Relaxed structures: SnS2

In SnS2, every S atom was replaced by O, Se or Te. Each began in the structure of SnS2, and the atoms and the lattice relaxed within its symmetry.

SnO2 (Fd-3m), relaxed in PBEsol (VASP):
{"group": "Fd-3m", "origin": 2, "cell": {"a": 8.95}, "sites": [["O", "32e", 0.0156, 0.0156, 0.2344], ["Sn", "16c", 0, 0, 0]]}

SnSe2 (Fd-3m), relaxed in PBEsol (VASP):
{"group": "Fd-3m", "origin": 2, "cell": {"a": 10.827}, "sites": [["Se", "32e", 0.0008, 0.0008, 0.7492], ["Sn", "16c", 0, 0, 0]]}

SnTe2 (Fd-3m), relaxed in PBEsol (VASP):
{"group": "Fd-3m", "origin": 2, "cell": {"a": 11.337}, "sites": [["Sn", "16c", 0, 0, 0], ["Te", "32e", 0.0122, 0.0122, 0.7378]]}

SnSe2 (Fd-3m), held on the lattice of SnS2, relaxed in PBEsol (VASP):
{"group": "Fd-3m", "origin": 2, "cell": {"a": 10.353}, "sites": [["Se", "32e", 0.0076, 0.0076, 0.7424], ["Sn", "16c", 0, 0, 0]]}
